Relaxed structures: KAgH2O2

In KAgH2O2 at 6 GPa, every Ag atom was replaced by Cu, Rb, In or Tl. Each began in the structure of KAgH2O2, and the atoms and the lattice relaxed at 6 GPa within its symmetry.

KCuH2O2 (Amm2), at 6 GPa, relaxed in PBE (VASP):
{"group": "Amm2", "cell": {"a": 3.246, "b": 3.197, "c": 12.396}, "sites": [["Cu", "2b", 0.5, 0, 0.6147], ["H", "2a", 0, 0, 0.0342], ["H", "2b", 0.5, 0, 0.9944], ["K", "2a", 0, 0, 0.3262], ["O", "2a", 0, 0, 0.1143], ["O", "2b", 0.5, 0, 0.9162]]}

KRbH2O2 (Amm2), at 6 GPa, relaxed in PBE (VASP):
{"group": "Amm2", "cell": {"a": 3.857, "b": 3.967, "c": 10.757}, "sites": [["H", "2a", 0, 0, 0.9751], ["H", "2b", 0.5, 0, 0.0233], ["K", "2a", 0, 0, 0.6456], ["O", "2a", 0, 0, 0.8847], ["O", "2b", 0.5, 0, 0.1136], ["Rb", "2b", 0.5, 0, 0.3575]]}

KInH2O2 (Amm2), at 6 GPa, relaxed in PBE (VASP):
{"group": "Amm2", "cell": {"a": 3.812, "b": 3.815, "c": 10.949}, "sites": [["H", "2a", 0, 0, 0.9388], ["H", "2b", 0.5, 0, 0.0676], ["In", "2b", 0.5, 0, 0.3593], ["K", "2a", 0, 0, 0.6273], ["O", "2a", 0, 0, 0.8501], ["O", "2b", 0.5, 0, 0.157]]}

KTlH2O2 (Amm2), at 6 GPa, relaxed in PBE (VASP):
{"group": "Amm2", "cell": {"a": 3.807, "b": 4.028, "c": 10.547}, "sites": [["H", "2a", 0, 0, 0.9713], ["H", "2b", 0.5, 0, 0.0297], ["K", "2a", 0, 0, 0.6401], ["O", "2a", 0, 0, 0.8789], ["O", "2b", 0.5, 0, 0.1222], ["Tl", "2b", 0.5, 0, 0.3578]]}
